Relaxed structures: PtGe

In PtGe, every Ge atom was replaced by Al, Si or Sn. Each began in the structure of PtGe, and the atoms and the lattice relaxed within its symmetry.

PtGe (P63/mmc), relaxed in LDA (GPAW):
{"group": "P6_3/mmc", "cell": {"a": 3.79, "c": 5.32}, "sites": [["Ge", "2c", "1/3", "2/3", 0.25], ["Pt", "2a", 0, 0, 0]]}

PtGe (P63/mmc), relaxed in OFR2 (VASP):
{"group": "P6_3/mmc", "cell": {"a": 3.819, "c": 5.367}, "sites": [["Ge", "2c", "1/3", "2/3", 0.25], ["Pt", "2a", 0, 0, 0]]}

PtGe (P63/mmc), relaxed in LAK (VASP):
{"group": "P6_3/mmc", "cell": {"a": 3.884, "c": 5.435}, "sites": [["Ge", "2c", "1/3", "2/3", 0.25], ["Pt", "2a", 0, 0, 0]]}

PtAl (P63/mmc), unstable to distortion according to a learned potential, relaxed in r2SCAN (VASP):
{"group": "P6_3/mmc", "cell": {"a": 3.746, "c": 5.465}, "sites": [["Al", "2c", "1/3", "2/3", 0.25], ["Pt", "2a", 0, 0, 0]]}

PtAl (P63/mmc), unstable to distortion according to a learned potential, relaxed in PBEsol (VASP):
{"group": "P6_3/mmc", "cell": {"a": 3.743, "c": 5.438}, "sites": [["Al", "2c", "1/3", "2/3", 0.25], ["Pt", "2a", 0, 0, 0]]}

PtAl (P63/mmc), unstable to distortion according to a learned potential, relaxed in LDA (GPAW):
{"group": "P6_3/mmc", "cell": {"a": 3.72, "c": 5.402}, "sites": [["Al", "2c", "1/3", "2/3", 0.25], ["Pt", "2a", 0, 0, 0]]}

PtAl (P63/mmc), unstable to distortion according to a learned potential, relaxed in OFR2 (VASP):
{"group": "P6_3/mmc", "cell": {"a": 3.742, "c": 5.441}, "sites": [["Al", "2c", "1/3", "2/3", 0.25], ["Pt", "2a", 0, 0, 0]]}

PtAl (P63/mmc), unstable to distortion according to a learned potential, relaxed in LAK (VASP):
{"group": "P6_3/mmc", "cell": {"a": 3.766, "c": 5.511}, "sites": [["Al", "2c", "1/3", "2/3", 0.25], ["Pt", "2a", 0, 0, 0]]}

PtSi (P63/mmc), unstable to distortion according to a learned potential, relaxed in r2SCAN (VASP):
{"group": "P6_3/mmc", "cell": {"a": 3.717, "c": 5.294}, "sites": [["Pt", "2a", 0, 0, 0], ["Si", "2c", "1/3", "2/3", 0.25]]}

PtSi (P63/mmc), unstable to distortion according to a learned potential, relaxed in LDA (GPAW):
{"group": "P6_3/mmc", "cell": {"a": 3.688, "c": 5.238}, "sites": [["Pt", "2a", 0, 0, 0], ["Si", "2c", "1/3", "2/3", 0.25]]}

PtSi (P63/mmc), unstable to distortion according to a learned potential, relaxed in OFR2 (VASP):
{"group": "P6_3/mmc", "cell": {"a": 3.709, "c": 5.281}, "sites": [["Pt", "2a", 0, 0, 0], ["Si", "2c", "1/3", "2/3", 0.25]]}

PtSi (P63/mmc), unstable to distortion according to a learned potential, relaxed in LAK (VASP):
{"group": "P6_3/mmc", "cell": {"a": 3.733, "c": 5.332}, "sites": [["Pt", "2a", 0, 0, 0], ["Si", "2c", "1/3", "2/3", 0.25]]}

PtSn (P63/mmc), relaxed in r2SCAN (VASP):
{"group": "P6_3/mmc", "cell": {"a": 4.14, "c": 5.48}, "sites": [["Pt", "2a", 0, 0, 0], ["Sn", "2c", "1/3", "2/3", 0.25]]}

PtSn (P63/mmc), relaxed in LDA (GPAW):
{"group": "P6_3/mmc", "cell": {"a": 4.082, "c": 5.401}, "sites": [["Pt", "2a", 0, 0, 0], ["Sn", "2c", "1/3", "2/3", 0.25]]}

PtSn (P63/mmc), relaxed in OFR2 (VASP):
{"group": "P6_3/mmc", "cell": {"a": 4.121, "c": 5.452}, "sites": [["Pt", "2a", 0, 0, 0], ["Sn", "2c", "1/3", "2/3", 0.25]]}

PtSn (P63/mmc), relaxed in LAK (VASP):
{"group": "P6_3/mmc", "cell": {"a": 4.205, "c": 5.552}, "sites": [["Pt", "2a", 0, 0, 0], ["Sn", "2c", "1/3", "2/3", 0.25]]}

PtSi (P63/mmc), held on the lattice of PtGe, relaxed in r2SCAN (VASP):
{"group": "P6_3/mmc", "cell": {"a": 3.834, "c": 5.384}, "sites": [["Pt", "2a", 0, 0, 0], ["Si", "2c", "1/3", "2/3", 0.25]]}

PtSi (P63/mmc), held on the lattice of PtGe, relaxed in PBEsol (VASP):
{"group": "P6_3/mmc", "cell": {"a": 3.821, "c": 5.357}, "sites": [["Pt", "2a", 0, 0, 0], ["Si", "2c", "1/3", "2/3", 0.25]]}

PtSi (P63/mmc), held on the lattice of PtGe, relaxed in LDA (GPAW):
{"group": "P6_3/mmc", "cell": {"a": 3.79, "c": 5.319}, "sites": [["Pt", "2a", 0, 0, 0], ["Si", "2c", "1/3", "2/3", 0.25]]}

PtSi (P63/mmc), held on the lattice of PtGe, relaxed in OFR2 (VASP):
{"group": "P6_3/mmc", "cell": {"a": 3.818, "c": 5.367}, "sites": [["Pt", "2a", 0, 0, 0], ["Si", "2c", "1/3", "2/3", 0.25]]}

PtSi (P63/mmc), held on the lattice of PtGe, relaxed in LAK (VASP):
{"group": "P6_3/mmc", "cell": {"a": 3.884, "c": 5.435}, "sites": [["Pt", "2a", 0, 0, 0], ["Si", "2c", "1/3", "2/3", 0.25]]}
